Relaxed structures: Y2V2O7

In Y2V2O7, one Y atom in 8 was replaced by Mo or Bi. All runs used one cell of 44 atoms, in which the atoms and the lattice relaxed.

Mo substituting for Y in Y2V2O7 (Fd-3m), 1 in 8, spin-polarized, relaxed in r2SCAN:
{"group": "P2/m", "cell": {"a": 7.03, "b": 7.045, "c": 9.942, "beta": 90.1}, "sites": [["Mo", "1c", 0, 0, 0.5], ["O", "2m", 0.2349, 0, 0.3411], ["O", "2m", 0.2374, 0, 0.6171], ["O", "2m", 0.248, 0, 0.9162], ["O", "2n", 0.2458, 0.5, 0.5758], ["O", "2n", 0.2459, 0.5, 0.1734], ["O", "2n", 0.2491, 0.5, 0.8727], ["O", "4o", 0.0418, 0.2787, 0.3818], ["O", "4o", 0.0477, 0.2048, 0.1256], ["O", "4o", 0.4546, 0.2038, 0.1258], ["O", "4o", 0.4574, 0.2921, 0.3741], ["V", "1a", 0, 0, 0], ["V", "1d", 0.5, 0, 0], ["V", "1f", 0, 0.5, 0.5], ["V", "1h", 0.5, 0.5, 0.5], ["V", "4o", 0.2494, 0.2489, 0.252], ["Y", "1b", 0, 0.5, 0], ["Y", "1e", 0.5, 0.5, 0], ["Y", "1g", 0.5, 0, 0.5], ["Y", "4o", 0.2461, 0.2476, 0.749]]}

Mo substituting for Y in Y2V2O7 (Fd-3m), 1 in 8, spin-polarized, relaxed in PBEsol:
{"group": "P2/m", "cell": {"a": 7.035, "b": 6.968, "c": 9.893, "beta": 90.45}, "sites": [["Mo", "1a", 0, 0, 0], ["O", "2m", 0.2341, 0, 0.1539], ["O", "2m", 0.2364, 0, 0.8839], ["O", "2m", 0.2503, 0, 0.5876], ["O", "2n", 0.2435, 0.5, 0.3087], ["O", "2n", 0.2466, 0.5, 0.925], ["O", "2n", 0.2523, 0.5, 0.6243], ["O", "4o", 0.0376, 0.2745, 0.1182], ["O", "4o", 0.0482, 0.2051, 0.3753], ["O", "4o", 0.4409, 0.1999, 0.3777], ["O", "4o", 0.4602, 0.2906, 0.1263], ["V", "1b", 0, 0.5, 0], ["V", "1c", 0, 0, 0.5], ["V", "1e", 0.5, 0.5, 0], ["V", "1g", 0.5, 0, 0.5], ["V", "4o", 0.2506, 0.2475, 0.2471], ["Y", "1d", 0.5, 0, 0], ["Y", "1f", 0, 0.5, 0.5], ["Y", "1h", 0.5, 0.5, 0.5], ["Y", "4o", 0.2405, 0.2479, 0.7536]]}

Bi substituting for Y in Y2V2O7 (Fd-3m), 1 in 8, spin-polarized, relaxed in r2SCAN:
{"group": "P2/m", "cell": {"a": 7.068, "b": 7.108, "c": 10.021, "beta": 90.48}, "sites": [["Bi", "1c", 0, 0, 0.5], ["O", "2m", 0.2453, 0, 0.9234], ["O", "2m", 0.256, 0, 0.3248], ["O", "2m", 0.2593, 0, 0.6307], ["O", "2n", 0.2463, 0.5, 0.5782], ["O", "2n", 0.2484, 0.5, 0.8748], ["O", "2n", 0.2548, 0.5, 0.168], ["O", "4o", 0.0476, 0.2062, 0.1255], ["O", "4o", 0.05, 0.2998, 0.374], ["O", "4o", 0.4547, 0.2981, 0.3751], ["O", "4o", 0.4591, 0.2043, 0.1249], ["V", "1a", 0, 0, 0], ["V", "1d", 0.5, 0, 0], ["V", "1f", 0, 0.5, 0.5], ["V", "1h", 0.5, 0.5, 0.5], ["V", "4o", 0.2521, 0.2509, 0.2479], ["Y", "1b", 0, 0.5, 0], ["Y", "1e", 0.5, 0.5, 0], ["Y", "1g", 0.5, 0, 0.5], ["Y", "4o", 0.2484, 0.2512, 0.7511]]}

Bi substituting for Y in Y2V2O7 (Fd-3m), 1 in 8, spin-polarized, relaxed in PBEsol:
{"group": "P2/m", "cell": {"a": 7.043, "b": 7.068, "c": 9.972, "beta": 90.64}, "sites": [["Bi", "1c", 0, 0, 0.5], ["O", "2m", 0.2478, 0, 0.9327], ["O", "2m", 0.2547, 0, 0.3211], ["O", "2m", 0.2627, 0, 0.6323], ["O", "2n", 0.2484, 0.5, 0.5836], ["O", "2n", 0.2491, 0.5, 0.8759], ["O", "2n", 0.2521, 0.5, 0.1684], ["O", "4o", 0.0425, 0.2061, 0.1272], ["O", "4o", 0.0508, 0.3003, 0.3745], ["O", "4o", 0.4439, 0.3022, 0.3774], ["O", "4o", 0.4577, 0.2028, 0.1259], ["V", "1a", 0, 0, 0], ["V", "1d", 0.5, 0, 0], ["V", "1f", 0, 0.5, 0.5], ["V", "1h", 0.5, 0.5, 0.5], ["V", "4o", 0.257, 0.2504, 0.2468], ["Y", "1b", 0, 0.5, 0], ["Y", "1e", 0.5, 0.5, 0], ["Y", "1g", 0.5, 0, 0.5], ["Y", "4o", 0.2389, 0.2538, 0.75]]}
